Relaxed structures: MgHgS2

Biaxial strain was applied to MgHgS2 in the (0001) plane. Positive strain is tensile. Indices refer to the conventional cell of the ordered crystal (R3m). On the cubic axes of the simpler crystal in which Mg and Hg aren't told apart, (0001) is of the type {111}. The atoms and the rest of the lattice relaxed, so that the only stress is the imposed one.

MgHgS2 (R3m), relaxed in vdW-DF-cx (SIESTA):
{"group": "R3m", "cell": {"a": 4.147, "c": 19.822}, "sites": [["Hg", "3a", 0, 0, 0.0002], ["Mg", "3a", 0, 0, 0.4974], ["S", "3a", 0, 0, 0.1302], ["S", "3a", 0, 0, 0.6222]]}

MgHgS2 (R3m), -3% biaxial strain in the (0001) plane, relaxed in r2SCAN (VASP):
{"group": "R3m", "cell": {"a": 3.984, "c": 20.499}, "sites": [["Hg", "3a", 0, 0, 0.9957], ["Mg", "3a", 0, 0, 0.5003], ["S", "3a", 0, 0, 0.3816], ["S", "3a", 0, 0, 0.8724]]}

MgHgS2 (R3m), -3% biaxial strain in the (0001) plane, relaxed in PBEsol (VASP):
{"group": "R3m", "cell": {"a": 3.974, "c": 20.351}, "sites": [["Hg", "3a", 0, 0, 0.9962], ["Mg", "3a", 0, 0, 0.5004], ["S", "3a", 0, 0, 0.3806], ["S", "3a", 0, 0, 0.8728]]}

MgHgS2 (R3m), -3% biaxial strain in the (0001) plane, relaxed in LDA (GPAW):
{"group": "R3m", "cell": {"a": 3.934, "c": 20.15}, "sites": [["Hg", "3a", 0, 0, 0.9961], ["Mg", "3a", 0, 0, 0.5003], ["S", "3a", 0, 0, 0.3807], ["S", "3a", 0, 0, 0.8729]]}

MgHgS2 (R3m), -3% biaxial strain in the (0001) plane, relaxed in vdW-DF-cx (SIESTA):
{"group": "R3m", "cell": {"a": 4.022, "c": 20.467}, "sites": [["Hg", "3a", 0, 0, 0.0033], ["Mg", "3a", 0, 0, 0.4995], ["S", "3a", 0, 0, 0.1275], ["S", "3a", 0, 0, 0.6197]]}

MgHgS2 (R3m), -1.5% biaxial strain in the (0001) plane, relaxed in r2SCAN (VASP):
{"group": "R3m", "cell": {"a": 4.046, "c": 20.222}, "sites": [["Hg", "3a", 0, 0, 0.0029], ["Mg", "3a", 0, 0, 0.4988], ["S", "3a", 0, 0, 0.1288], ["S", "3a", 0, 0, 0.6195]]}

MgHgS2 (R3m), -1.5% biaxial strain in the (0001) plane, relaxed in PBEsol (VASP):
{"group": "R3m", "cell": {"a": 4.036, "c": 20.06}, "sites": [["Hg", "3a", 0, 0, 0.0024], ["Mg", "3a", 0, 0, 0.4987], ["S", "3a", 0, 0, 0.1284], ["S", "3a", 0, 0, 0.6205]]}

MgHgS2 (R3m), -1.5% biaxial strain in the (0001) plane, relaxed in LDA (GPAW):
{"group": "R3m", "cell": {"a": 3.995, "c": 19.85}, "sites": [["Hg", "3a", 0, 0, 0.9976], ["Mg", "3a", 0, 0, 0.5013], ["S", "3a", 0, 0, 0.3796], ["S", "3a", 0, 0, 0.8716]]}

MgHgS2 (R3m), -1.5% biaxial strain in the (0001) plane, relaxed in vdW-DF-cx (SIESTA):
{"group": "R3m", "cell": {"a": 4.084, "c": 20.142}, "sites": [["Hg", "3a", 0, 0, 0.9982], ["Mg", "3a", 0, 0, 0.5016], ["S", "3a", 0, 0, 0.3791], ["S", "3a", 0, 0, 0.8711]]}

MgHgS2 (R3m), +1.5% biaxial strain in the (0001) plane, relaxed in r2SCAN (VASP):
{"group": "R3m", "cell": {"a": 4.169, "c": 19.689}, "sites": [["Hg", "3a", 0, 0, 0.0001], ["Mg", "3a", 0, 0, 0.4972], ["S", "3a", 0, 0, 0.131], ["S", "3a", 0, 0, 0.6217]]}

MgHgS2 (R3m), +1.5% biaxial strain in the (0001) plane, relaxed in PBEsol (VASP):
{"group": "R3m", "cell": {"a": 4.158, "c": 19.503}, "sites": [["Hg", "3a", 0, 0, 0.9996], ["Mg", "3a", 0, 0, 0.4969], ["S", "3a", 0, 0, 0.1307], ["S", "3a", 0, 0, 0.6227]]}

MgHgS2 (R3m), +1.5% biaxial strain in the (0001) plane, relaxed in LDA (GPAW):
{"group": "R3m", "cell": {"a": 4.116, "c": 19.273}, "sites": [["Hg", "3a", 0, 0, 0.9995], ["Mg", "3a", 0, 0, 0.4968], ["S", "3a", 0, 0, 0.1309], ["S", "3a", 0, 0, 0.6227]]}

MgHgS2 (R3m), +1.5% biaxial strain in the (0001) plane, relaxed in vdW-DF-cx (SIESTA):
{"group": "R3m", "cell": {"a": 4.209, "c": 19.521}, "sites": [["Hg", "3a", 0, 0, 0.0013], ["Mg", "3a", 0, 0, 0.5036], ["S", "3a", 0, 0, 0.3766], ["S", "3a", 0, 0, 0.8685]]}

MgHgS2 (R3m), +3% biaxial strain in the (0001) plane, relaxed in r2SCAN (VASP):
{"group": "R3m", "cell": {"a": 4.231, "c": 19.444}, "sites": [["Hg", "3a", 0, 0, 0.9988], ["Mg", "3a", 0, 0, 0.4965], ["S", "3a", 0, 0, 0.1319], ["S", "3a", 0, 0, 0.6227]]}

MgHgS2 (R3m), +3% biaxial strain in the (0001) plane, relaxed in PBEsol (VASP):
{"group": "R3m", "cell": {"a": 4.22, "c": 19.244}, "sites": [["Hg", "3a", 0, 0, 0.9984], ["Mg", "3a", 0, 0, 0.4961], ["S", "3a", 0, 0, 0.1318], ["S", "3a", 0, 0, 0.6237]]}

MgHgS2 (R3m), +3% biaxial strain in the (0001) plane, relaxed in LDA (GPAW):
{"group": "R3m", "cell": {"a": 4.177, "c": 19.006}, "sites": [["Hg", "3a", 0, 0, 0.0018], ["Mg", "3a", 0, 0, 0.504], ["S", "3a", 0, 0, 0.3762], ["S", "3a", 0, 0, 0.868]]}

MgHgS2 (R3m), +3% biaxial strain in the (0001) plane, relaxed in vdW-DF-cx (SIESTA):
{"group": "R3m", "cell": {"a": 4.271, "c": 19.229}, "sites": [["Hg", "3a", 0, 0, 0.0026], ["Mg", "3a", 0, 0, 0.5045], ["S", "3a", 0, 0, 0.3755], ["S", "3a", 0, 0, 0.8673]]}

MgHgS2 (R3m), +3% biaxial strain in the (0001) plane, other dimensions held, relaxed in r2SCAN (VASP):
{"group": "R3m", "cell": {"a": 4.231, "c": 19.952}, "sites": [["Hg", "3a", 0, 0, 0.9999], ["Mg", "3a", 0, 0, 0.4976], ["S", "3a", 0, 0, 0.1306], ["S", "3a", 0, 0, 0.6219]]}

MgHgS2 (R3m), +3% biaxial strain in the (0001) plane, other dimensions held, relaxed in PBEsol (VASP):
{"group": "R3m", "cell": {"a": 4.22, "c": 19.774}, "sites": [["Hg", "3a", 0, 0, 0.9995], ["Mg", "3a", 0, 0, 0.4973], ["S", "3a", 0, 0, 0.1302], ["S", "3a", 0, 0, 0.6229]]}

MgHgS2 (R3m), +3% biaxial strain in the (0001) plane, other dimensions held, relaxed in LDA (GPAW):
{"group": "R3m", "cell": {"a": 4.177, "c": 19.559}, "sites": [["Hg", "3a", 0, 0, 0.0006], ["Mg", "3a", 0, 0, 0.5027], ["S", "3a", 0, 0, 0.377], ["S", "3a", 0, 0, 0.8697]]}

MgHgS2 (R3m), +3% biaxial strain in the (0001) plane, other dimensions held, relaxed in vdW-DF-cx (SIESTA):
{"group": "R3m", "cell": {"a": 4.271, "c": 19.825}, "sites": [["Hg", "3a", 0, 0, 0.0014], ["Mg", "3a", 0, 0, 0.503], ["S", "3a", 0, 0, 0.3764], ["S", "3a", 0, 0, 0.8692]]}
